Relaxed structures: LaGaO3

The amount of Al in LaGaO3 was varied, by putting it in place of one Ga atom in cells of 40 and 20 atoms. In each cell the atoms and the lattice relaxed.

Al substituting for Ga in LaGaO3 (Pnma), 12.5% Al, relaxed in HSE06:
{"group": "P-1", "cell": {"a": 7.76, "b": 7.761, "c": 9.485, "alpha": 114.01, "beta": 114.03, "gamma": 90.12}, "sites": [["Al", "1h", 0.5, 0.5, 0.5], ["Ga", "1b", 0, 0, 0.5], ["Ga", "1f", 0.5, 0, 0.5], ["Ga", "1g", 0, 0.5, 0.5], ["Ga", "2i", 0.2497, 0.7498, 0.0002], ["Ga", "2i", 0.2505, 0.251, 0.001], ["La", "2i", 0.1348, 0.1409, 0.2509], ["La", "2i", 0.1416, 0.633, 0.2523], ["La", "2i", 0.3622, 0.8647, 0.7498], ["La", "2i", 0.3665, 0.3605, 0.7483], ["O", "2i", 0.0018, 0.2313, 0.4608], ["O", "2i", 0.0201, 0.2971, 0.0391], ["O", "2i", 0.0943, 0.1669, 0.75], ["O", "2i", 0.1634, 0.5939, 0.7495], ["O", "2i", 0.2044, 0.9821, 0.9642], ["O", "2i", 0.2386, 0.5035, 0.4654], ["O", "2i", 0.2699, 0.9978, 0.5392], ["O", "2i", 0.2976, 0.5199, 0.0391], ["O", "2i", 0.3345, 0.9044, 0.2507], ["O", "2i", 0.4066, 0.3406, 0.2559], ["O", "2i", 0.4815, 0.2036, 0.9638], ["O", "2i", 0.4958, 0.2725, 0.5349]]}

Al substituting for Ga in LaGaO3 (Pnma), 12.5% Al, relaxed in PBEsol:
{"group": "P-1", "cell": {"a": 7.749, "b": 7.75, "c": 9.47, "alpha": 114.0, "beta": 114.02, "gamma": 90.16}, "sites": [["Al", "1h", 0.5, 0.5, 0.5], ["Ga", "1b", 0, 0, 0.5], ["Ga", "1f", 0.5, 0, 0.5], ["Ga", "1g", 0, 0.5, 0.5], ["Ga", "2i", 0.2497, 0.7497, 0.0002], ["Ga", "2i", 0.2508, 0.2511, 0.0014], ["La", "2i", 0.1351, 0.1414, 0.2507], ["La", "2i", 0.1423, 0.6337, 0.2523], ["La", "2i", 0.3614, 0.864, 0.75], ["La", "2i", 0.3657, 0.3593, 0.7483], ["O", "2i", 0.0039, 0.2309, 0.46], ["O", "2i", 0.0205, 0.2989, 0.0398], ["O", "2i", 0.0939, 0.1676, 0.7501], ["O", "2i", 0.1641, 0.5933, 0.7496], ["O", "2i", 0.2026, 0.9817, 0.9634], ["O", "2i", 0.2384, 0.5056, 0.465], ["O", "2i", 0.2703, 0.9956, 0.5401], ["O", "2i", 0.2996, 0.5203, 0.0399], ["O", "2i", 0.3337, 0.9048, 0.2506], ["O", "2i", 0.4069, 0.3402, 0.256], ["O", "2i", 0.4811, 0.2016, 0.963], ["O", "2i", 0.4936, 0.2728, 0.5354]]}

Al substituting for Ga in LaGaO3 (Pnma), 12.5% Al, relaxed in r2SCAN:
{"group": "P-1", "cell": {"a": 7.77, "b": 7.771, "c": 9.479, "alpha": 113.94, "beta": 113.96, "gamma": 90.32}, "sites": [["Al", "1h", 0.5, 0.5, 0.5], ["Ga", "1b", 0, 0, 0.5], ["Ga", "1f", 0.5, 0, 0.5], ["Ga", "1g", 0, 0.5, 0.5], ["Ga", "2i", 0.2497, 0.7497, 0.0001], ["Ga", "2i", 0.2507, 0.251, 0.0014], ["La", "2i", 0.1315, 0.1364, 0.251], ["La", "2i", 0.1373, 0.6302, 0.2523], ["La", "2i", 0.3664, 0.8679, 0.7498], ["La", "2i", 0.3694, 0.3646, 0.7484], ["O", "2i", 0.0046, 0.768, 0.5375], ["O", "2i", 0.0191, 0.2918, 0.0374], ["O", "2i", 0.0939, 0.1636, 0.7501], ["O", "2i", 0.1604, 0.5934, 0.7495], ["O", "2i", 0.2097, 0.9829, 0.9658], ["O", "2i", 0.2392, 0.497, 0.4669], ["O", "2i", 0.2692, 0.0042, 0.5376], ["O", "2i", 0.2924, 0.519, 0.0375], ["O", "2i", 0.3375, 0.9047, 0.2506], ["O", "2i", 0.4068, 0.3433, 0.2559], ["O", "2i", 0.4825, 0.2089, 0.9656], ["O", "2i", 0.4979, 0.7281, 0.4666]]}

Al substituting for Ga in LaGaO3 (Pnma), 25% Al, relaxed in HSE06:
20
Lattice="-5.4547 0.0129 0 0 0.0022 -5.4787 0.0182 -7.7242 0.0031" pbc="T T T"
La -2.623 -1.943 -5.45
O -5.4 -5.733 -5.117
O -3.931 -0.264 -4.269
O -4.038 -3.582 -4.202
O -1.261 -3.593 -4.069
O -1.2 -0.272 -3.951
O -2.674 -5.777 -3.101
La -5.354 -1.937 -2.762
La -0.083 -5.772 -2.713
Ga -2.718 -3.855 -2.738
Ga -2.727 0.008 -2.739
O -2.762 -1.932 -2.375
O -4.237 -7.437 -1.525
O -4.176 -4.117 -1.407
O -1.399 -4.127 -1.273
O -1.506 -7.445 -1.206
O -0.037 -1.976 -0.359
La -2.814 -5.766 -0.026
Al 0.009 -3.862 0.002
Ga 0 0 0

Al substituting for Ga in LaGaO3 (Pnma), 25% Al, relaxed in PBEsol:
20
Lattice="-5.4452 0.0159 0 0 0.0023 -5.4748 0.0225 -7.7097 0.0033" pbc="T T T"
La -2.614 -1.938 -5.444
O -5.388 -5.719 -5.107
O -3.917 -0.268 -4.273
O -4.025 -3.568 -4.203
O -1.252 -3.58 -4.062
O -1.19 -0.279 -3.941
O -2.665 -5.765 -3.108
La -5.34 -1.931 -2.759
La -0.083 -5.761 -2.712
Ga -2.711 -3.846 -2.736
Ga -2.723 0.009 -2.737
O -2.757 -1.926 -2.364
O -4.232 -7.413 -1.531
O -4.17 -4.112 -1.409
O -1.398 -4.124 -1.268
O -1.506 -7.423 -1.199
O -0.034 -1.972 -0.364
La -2.808 -5.753 -0.027
Al 0.011 -3.855 0.002
Ga 0 0 0

Al substituting for Ga in LaGaO3 (Pnma), 25% Al, relaxed in r2SCAN:
20
Lattice="-5.4523 0.0252 0.0003 0.0003 0.0013 -5.4917 0.0356 -7.7299 0.0019" pbc="T T T"
La -2.675 -1.942 -5.478
O -5.411 -5.728 -5.166
O -3.916 -0.22 -4.293
O -1.362 -3.627 -4.188
O -4.137 -3.607 -4.104
O -1.186 -0.233 -3.946
O -2.684 -5.777 -3.074
La -5.402 -1.929 -2.752
La -0.015 -5.775 -2.738
Ga -2.708 -3.852 -2.745
Ga -2.726 0.013 -2.746
O -2.732 -1.927 -2.416
O -4.231 -7.47 -1.544
O -1.279 -4.096 -1.386
O -4.055 -4.077 -1.302
O -1.501 -7.483 -1.196
O -0.006 -1.976 -0.324
La -2.742 -5.762 -0.012
Al 0.018 -3.865 0.001
Ga 0 0 0
